Computed properties of Fe2Co3Pt (Cmmm)

The starting structure is that of CoFe (Pm-3m), with 1/3 of the Fe replaced by Pt in one ordered arrangement.

The geometry is from PBEsol (Quantum ESPRESSO, 45 Ry cutoff) under symmetry constraints. Values from the machine-learned potential MACE-MPA-0 follow a separate relaxation.

Computing times, on virtual CPUs of a shared server
Method | k-points | One run
PBEsol (Quantum ESPRESSO) | 10×10×13 | 5.6 min on 16 CPUs
MACE-MPA-0 | n/a | under 1 s on 1 CPU
One run is the wall time to compute the 6-atom cell from scratch, at fixed geometry with those k-points, plus any analysis of its bands, orbitals and charges, which differs between methods.

A machine-learned potential finds that this structure, once disturbed, distorts and gains at least 10 meV per atom. The density of states is a broadened average over interpolated bands, and can be 20% or more from the value at the Fermi level itself. The spins were started parallel, and another order may lie lower. The k-mesh alone can make changes of about 3% in the density of states, so its trend here is hardly resolved.

{"space_group": "Cmmm (No. 65)", "abc_angstrom": [4.104, 12.167, 2.806], "angles": [90, 90, 90], "sites": [["Fe", "4i", 0, 0.1634, 0], ["Co", "4j", 0, 0.3221, 0.5], ["Co", "2d", 0, 0, 0.5], ["Pt", "2b", 0, 0.5, 0]]}

Formation energy (eV/atom): PBEsol gives −0.001, MACE-MPA-0 gives −0.021
Spin moment per atom (μB): PBEsol gives 1.85
Volume per atom (Å³): PBEsol gives 11.68, MACE-MPA-0 gives 12.40
Bulk modulus (GPa): MACE-MPA-0 gives 205
Density of states at E_F (states/eV per atom): PBEsol gives 0.85

It has no band gap in PBEsol.

At 0 K, MACE-MPA-0 finds it unstable, with imaginary vibration at the zone centre (down to 33i cm⁻¹).